Relaxed structures: IrSi

In IrSi, one Ir atom in 16 was replaced by Al, Mn or Zn. All runs used one cell of 32 atoms, in which the atoms and the lattice relaxed.

IrSi (P213), relaxed in SCAN (VASP):
{"group": "P2_13", "cell": {"a": 4.697}, "sites": [["Ir", "4a", 0.1682, 0.1682, 0.1682], ["Si", "4a", 0.1593, 0.3407, 0.6593]]}

Al substituting for Ir in IrSi (P213), 1 in 16, relaxed in PBEsol (VASP):
{"group": "R3", "cell": {"a": 13.424, "c": 8.238}, "sites": [["Al", "3a", 0, 0, 0.8543], ["Ir", "9b", 0.0003, 0.4899, 0.8302], ["Ir", "9b", 0.0225, 0.7179, 0.7202], ["Ir", "9b", 0.0296, 0.2073, 0.7275], ["Ir", "9b", 0.0318, 0.1442, 0.3916], ["Ir", "9b", 0.1897, 0.0616, 0.0511], ["Si", "3a", 0, 0, 0.1713], ["Si", "9b", 0.0462, 0.3487, 0.9412], ["Si", "9b", 0.0578, 0.8496, 0.9539], ["Si", "9b", 0.1443, 0.696, 0.947], ["Si", "9b", 0.1456, 0.1202, 0.6015], ["Si", "9b", 0.1675, 0.8308, 0.4939]]}

Al substituting for Ir in IrSi (P213), 1 in 16, relaxed in SCAN (VASP):
{"group": "R3", "cell": {"a": 13.347, "c": 8.186}, "sites": [["Al", "3a", 0, 0, 0.107], ["Ir", "9b", 0.0006, 0.4879, 0.0796], ["Ir", "9b", 0.0218, 0.7174, 0.9684], ["Ir", "9b", 0.0291, 0.2056, 0.9785], ["Ir", "9b", 0.0328, 0.1451, 0.6435], ["Ir", "9b", 0.1896, 0.0633, 0.3003], ["Si", "3a", 0, 0, 0.4228], ["Si", "9b", 0.0448, 0.3467, 0.191], ["Si", "9b", 0.0583, 0.8485, 0.2039], ["Si", "9b", 0.1449, 0.6961, 0.1972], ["Si", "9b", 0.1462, 0.1206, 0.8516], ["Si", "9b", 0.1669, 0.8302, 0.7427]]}

Mn substituting for Ir in IrSi (P213), 1 in 16, spin-polarized, relaxed in PBEsol (VASP):
{"group": "R3", "cell": {"a": 13.346, "c": 8.154}, "sites": [["Ir", "9b", 0.027, 0.639, 0.6377], ["Ir", "9b", 0.0275, 0.1378, 0.6384], ["Ir", "9b", 0.0301, 0.2218, 0.9734], ["Ir", "9b", 0.1665, 0.3334, 0.4161], ["Ir", "9b", 0.1938, 0.4709, 0.9667], ["Mn", "3a", 0, 0, 0.0973], ["Si", "3a", 0, 0, 0.4061], ["Si", "9b", 0.0005, 0.5012, 0.4075], ["Si", "9b", 0.0527, 0.8582, 0.1945], ["Si", "9b", 0.054, 0.3577, 0.1971], ["Si", "9b", 0.1327, 0.1093, 0.8716], ["Si", "9b", 0.1439, 0.6972, 0.1959]]}

Zn substituting for Ir in IrSi (P213), 1 in 16, relaxed in PBEsol (VASP):
{"group": "R3", "cell": {"a": 13.393, "c": 8.24}, "sites": [["Ir", "9b", 0.0003, 0.4928, 0.081], ["Ir", "9b", 0.0238, 0.7186, 0.9742], ["Ir", "9b", 0.0292, 0.2103, 0.9758], ["Ir", "9b", 0.032, 0.1434, 0.6399], ["Ir", "9b", 0.192, 0.0598, 0.3035], ["Si", "3a", 0, 0, 0.4135], ["Si", "9b", 0.0482, 0.3508, 0.1929], ["Si", "9b", 0.0564, 0.853, 0.2044], ["Si", "9b", 0.1445, 0.6971, 0.1978], ["Si", "9b", 0.1457, 0.1205, 0.852], ["Si", "9b", 0.1676, 0.8311, 0.7449], ["Zn", "3a", 0, 0, 0.0874]]}

Zn substituting for Ir in IrSi (P213), 1 in 16, relaxed in SCAN (VASP):
{"group": "R3", "cell": {"a": 13.311, "c": 8.182}, "sites": [["Ir", "9b", 0.0007, 0.4906, 0.0807], ["Ir", "9b", 0.0226, 0.7176, 0.972], ["Ir", "9b", 0.0291, 0.209, 0.9766], ["Ir", "9b", 0.0329, 0.1442, 0.6413], ["Ir", "9b", 0.1924, 0.062, 0.3033], ["Si", "3a", 0, 0, 0.4137], ["Si", "9b", 0.0471, 0.3489, 0.1925], ["Si", "9b", 0.057, 0.8519, 0.2045], ["Si", "9b", 0.1452, 0.6974, 0.1984], ["Si", "9b", 0.1464, 0.1208, 0.8521], ["Si", "9b", 0.1674, 0.8308, 0.7437], ["Zn", "3a", 0, 0, 0.0905]]}
